Li3Y3AgCuZn (P-6)

Li3Y3AgCuZn was built from Mg3Y3AgCuZn (P-6) by replacing Mg by Li.

The geometry is from r2SCAN (VASP, 520 eV cutoff) under symmetry constraints. Values from PBEsol (GPAW) and the machine-learned potential PET-OMat-S follow a separate relaxation.

Computing times, on virtual CPUs of a shared Intel Xeon server
Method | k-points | One run
r2SCAN (VASP) | 5×5×7 | not given
r2SCAN (GPAW) | 5×5×7 | 4.4 min on 8 CPUs
PBEsol (GPAW) | 5×5×7 | 98 s on 2 CPUs
mBEEF (VASP) | 5×5×7 | not given
PET-OMat-S | n/a | under 1 s on 1 CPU
One run is the wall time to compute the 9-atom cell from scratch, at fixed geometry with those k-points, plus any analysis of its bands, orbitals and charges, which differs between methods.

The density of states is a broadened average over interpolated bands, and can be 20% or more from the value at the Fermi level itself.

data_Li3Y3AgCuZn
_symmetry_space_group_name_H-M 'P-6'
_symmetry_Int_Tables_number 174
_cell_length_a 7.173
_cell_length_b 7.173
_cell_length_c 4.331
_cell_angle_alpha 90
_cell_angle_beta 90
_cell_angle_gamma 120
loop_
_atom_site_label
_atom_site_fract_x
_atom_site_fract_y
_atom_site_fract_z
Li1 0.0005 0.2325 0.5
Cu1 0 0 0
Zn1 0.6667 0.3333 0.5
Y1 0.5959 0.0075 0
Ag1 0.3333 0.6667 0.5

At 0 K, PET-OMat-S finds no imaginary vibration in a supercell of 18 atoms.

Formation energy (eV/atom): r2SCAN gives −0.155, PBEsol gives −0.131, PET-OMat-S gives −0.160
Volume per atom (Å³): r2SCAN gives 21.44, PBEsol gives 20.68, PET-OMat-S gives 21.38
Bulk modulus (GPa): PET-OMat-S gives 42
Density of states at E_F (states/eV per atom): r2SCAN gives 0.86, PBEsol gives 0.97

It has no band gap in r2SCAN.